Fe5Mo3 (Im-3m)

This crystal was built from Mo (Im-3m) by replacing 62.5% of the Mo by Fe in an ordered pattern.

The geometry is from PBE (Quantum ESPRESSO, 40 Ry cutoff) under symmetry constraints. Values from the machine-learned potential SevenNet-l3i5 follow a separate relaxation.

Computing times, on virtual CPUs of a shared server
Method | k-points | One run
PBE (Quantum ESPRESSO) | 10×10×10 | 3.2 min on 8 CPUs
SevenNet-l3i5 | n/a | 1.4 s on 1 CPU
One run is the wall time to compute the 8-atom cell from scratch, at fixed geometry with those k-points, plus any analysis of its bands, orbitals and charges, which differs between methods.

The density of states is a broadened average over interpolated bands, and can be 20% or more from the value at the Fermi level itself. Bulk Fe5Mo3 was computed with parallel spins. At its relaxed geometry under PBE, one antiparallel start ends about 115 meV per magnetic atom higher, and no other order was tried. The k-mesh alone can make changes of about 3% in the density of states, so its trend here is hardly resolved.

Cubic, Im-3m (No. 229), with a = 5.936 Å
Fe 2a (0, 0, 0), 8c (1/4, 1/4, 1/4)
Mo 6b (0, 0, 1/2)

Property | Method and value
Formation energy (eV/atom) | PBE gives 0.166, SevenNet-l3i5 gives 0.056
Spin moment per atom (μB) | PBE gives 1.19
Volume per atom (Å³) | PBE gives 13.08, SevenNet-l3i5 gives 12.57
Bulk modulus (GPa) | SevenNet-l3i5 gives 234
Density of states at E_F (states/eV per atom) | PBE gives 1.10

It has no band gap in PBE, and the states at the Fermi level are mainly Fe d and Mo d. LDA in the program GPAW has no result, as it didn't converge within the allowed steps.

At 0 K, SevenNet-l3i5 finds no imaginary vibration in a supercell of 64 atoms. In PBE it is unstable against its elements.